Crystal record: BeHg2MgTe4 (I-4)

This crystal was modelled from CdHg2ZnTe4 (I-4; itself made from HgTe by substitution) by replacing Zn by Mg, then replacing Cd by Be.

How was it computed?
Structure relaxed by HSE06 in our DFT code. Also run on that structure: SCAN (VASP). Relaxed separately: r2SCAN (our DFT code) and the machine-learned potential MACE-MPA-0.

Computing times, on virtual CPUs of a shared AMD EPYC server
Method | k-points | One run
HSE06 (our DFT code) | 3×3×3 | 96 s on 1 CPU
r2SCAN (our DFT code) | 6×6×6 | 1.7 min on 1 CPU
SCAN (VASP) | 6×6×6 | not given
TASK (VASP) | 6×6×6 | not given
DD-RSH-CAM+SOC (our DFT code) | 3×3×3 | 3.4 min on 4 CPUs
MACE-MPA-0 | n/a | under 1 s on 1 CPU
One run is the wall time to compute the 8-atom cell from scratch, at fixed geometry with those k-points, plus any analysis of its bands, orbitals and charges, which differs between methods. One run of DD-RSH-CAM+SOC (our DFT code) leaves out the run for its permittivity. Semilocal runs correct the energies, forces and stresses of HSE06 (our DFT code) for a coarse k-mesh, and a single run's time leaves them out.

Spin-orbit coupling is left out of the properties listed below, though the crystal holds Hg and Te. The HSE06 k-mesh is coarse, which can put its gap about 0.05 eV off.

What does the calculation predict?
Property | Method and value
Band gap (eV) | HSE06 gives 1.62, r2SCAN gives 1.22, SCAN gives 0.97
Formation energy (eV/atom) | HSE06 gives −0.502, r2SCAN gives −0.458, MACE-MPA-0 gives −0.388
Volume per atom (Å³) | HSE06 gives 31.09, r2SCAN gives 31.27, MACE-MPA-0 gives 32.44
Bulk modulus (GPa) | MACE-MPA-0 gives 39
Harmonic-mean electron mass (m_e) | r2SCAN gives 0.122
Harmonic-mean hole mass (m_e) | r2SCAN gives 0.25
Shear modulus (GPa) | MACE-MPA-0 gives 16
Debye temperature from elasticity (K) | MACE-MPA-0 gives 170

In HSE06 the gap is direct.

What is known of its stability?
At 0 K, HSE06 finds no imaginary vibration at the zone centre.

Where are the atoms?
Tetragonal, I-4 (No. 82), with a = 6.285 Å, c = 12.594 Å
Mg 2d (1/2, 0, 1/4)
Be 2b (0, 0, 1/2)
Te 8g (0.280, 0.273, 0.1153)
Hg 2a (0, 0, 0), 2c (0, 1/2, 1/4)

Mg has 4 Te at 2.78 Å; Be has 4 Te at 2.46 Å; Hg has 4 Te at 2.83 to 2.86 Å.